Relaxed structures: LaGa2

In LaGa2, every Ga atom was replaced by Cu or Ge. Each began in the structure of LaGa2, and the atoms and the lattice relaxed within its symmetry.

LaGa2 (P6/mmm), relaxed in LDA (GPAW):
{"group": "P6/mmm", "cell": {"a": 4.249, "c": 4.332}, "sites": [["Ga", "2d", "1/3", "2/3", 0.5], ["La", "1a", 0, 0, 0]]}

LaGe2 (P6/mmm), unstable to distortion according to a learned potential, relaxed in PBEsol (VASP):
{"group": "P6/mmm", "cell": {"a": 4.395, "c": 4.162}, "sites": [["Ge", "2d", "1/3", "2/3", 0.5], ["La", "1a", 0, 0, 0]]}

LaCu2 (P6/mmm), held on the lattice of LaGa2, relaxed in PBEsol (VASP):
{"group": "P6/mmm", "cell": {"a": 4.273, "c": 4.379}, "sites": [["Cu", "2d", "1/3", "2/3", 0.5], ["La", "1a", 0, 0, 0]]}

LaCu2 (P6/mmm), held on the lattice of LaGa2, relaxed in LDA (GPAW):
{"group": "P6/mmm", "cell": {"a": 4.249, "c": 4.331}, "sites": [["Cu", "2d", "1/3", "2/3", 0.5], ["La", "1a", 0, 0, 0]]}
